Relaxed structures: WMo3C2

One point defect at a time was put into WMo3C2: Mo vacancy (site 1 of 3); O interstitial. The perfect cell has 24 atoms. Its lattice was held, and the atoms relaxed.

A neutral Mo vacancy (site 1 of 3) in WMo3C2 (P2), 24-atom cell, relaxed in r2SCAN:
23
Lattice="4.7219 0 -5.2046 -4.7275 0 -5.2097 4.7247 6.0567 0.0025" pbc="T T T"
W 3.556 5.357 -9.507
Mo 1.133 0.718 -8.685
C -0.006 2.292 -7.828
C 2.435 5.236 -7.783
Mo -1.167 0.73 -6.919
Mo 3.612 0.735 -6.941
W 1.155 5.328 -6.161
Mo 1.104 2.241 -6.058
W 5.887 5.301 -6.039
C -2.396 0.741 -5.215
C 2.393 0.771 -5.223
C -0.003 3.803 -5.195
C 4.692 3.811 -5.22
Mo -1.183 2.284 -4.314
Mo 3.516 2.368 -4.328
W 3.594 5.332 -4.311
Mo 1.139 0.699 -3.515
Mo 1.24 3.697 -3.501
Mo 5.977 3.757 -3.47
C -0.02 2.313 -2.612
C 2.331 5.3 -2.596
Mo 3.517 3.787 -1.713
Mo 1.151 2.306 -0.889

A neutral Mo vacancy (site 1 of 3) in WMo3C2 (P2), 24-atom cell, relaxed in PBEsol:
23
Lattice="4.7115 0 -5.1738 -4.7147 0 -5.1767 4.7131 6.0133 0.0014" pbc="T T T"
W 3.55 5.312 -9.451
Mo 1.138 0.722 -8.633
C -0.004 2.274 -7.779
C 2.436 5.187 -7.73
Mo -1.166 0.729 -6.882
Mo 3.597 0.734 -6.901
W 1.159 5.286 -6.116
Mo 1.113 2.227 -6.026
W 5.873 5.261 -6.008
C -2.384 0.745 -5.182
C 2.381 0.765 -5.188
C 0.002 3.772 -5.168
C 4.67 3.778 -5.203
Mo -1.173 2.263 -4.291
Mo 3.509 2.339 -4.303
W 3.583 5.29 -4.285
Mo 1.146 0.702 -3.482
Mo 1.23 3.679 -3.475
Mo 5.949 3.737 -3.456
C -0.027 2.302 -2.587
C 2.329 5.261 -2.58
Mo 3.514 3.76 -1.706
Mo 1.153 2.288 -0.881

A neutral O interstitial in WMo3C2 (P2), 24-atom cell, relaxed in r2SCAN:
25
Lattice="4.7219 0 -5.2046 -4.7275 0 -5.2097 4.7247 6.0567 0.0025" pbc="T T T"
W 3.538 5.247 -9.531
Mo 1.259 0.68 -8.689
C -0.006 2.197 -7.881
C 2.405 5.2 -7.845
Mo -1.048 0.646 -7.006
Mo 3.55 0.68 -7.001
Mo 3.61 3.682 -6.982
Mo 1.214 2.28 -6.159
W 1.272 5.247 -6.159
W 5.885 5.26 -6.137
C -2.204 0.709 -5.261
O 4.768 0.593 -5.24
C 2.292 0.709 -5.224
C 4.768 3.655 -5.24
C 0.044 3.764 -5.243
Mo -1.126 2.28 -4.326
Mo 3.387 2.331 -4.303
W 3.652 5.26 -4.344
Mo 1.135 0.646 -3.479
Mo 1.277 3.704 -3.53
Mo 5.927 3.682 -3.498
C 0.093 2.197 -2.605
C 2.408 5.251 -2.638
Mo 3.538 3.704 -1.746
Mo 1.428 2.331 -0.972

A neutral O interstitial in WMo3C2 (P2), 24-atom cell, relaxed in PBEsol:
25
Lattice="4.7115 0 -5.1738 -4.7147 0 -5.1767 4.7131 6.0133 0.0014" pbc="T T T"
W 3.531 5.203 -9.482
Mo 1.256 0.682 -8.647
C 0.001 2.186 -7.831
C 2.401 5.171 -7.798
Mo -1.054 0.648 -6.959
Mo 3.545 0.682 -6.948
Mo 3.6 3.665 -6.939
Mo 1.209 2.256 -6.12
W 1.271 5.203 -6.113
W 5.877 5.216 -6.103
O 4.758 0.586 -5.209
C -2.206 0.709 -5.224
C 2.296 0.709 -5.197
C 4.758 3.636 -5.209
C 0.045 3.727 -5.211
Mo -1.119 2.256 -4.301
Mo 3.401 2.3 -4.286
W 3.639 5.216 -4.315
Mo 1.143 0.648 -3.463
Mo 1.267 3.68 -3.503
Mo 5.916 3.665 -3.479
C 0.088 2.186 -2.591
C 2.402 5.214 -2.622
Mo 3.537 3.68 -1.742
Mo 1.404 2.3 -0.958
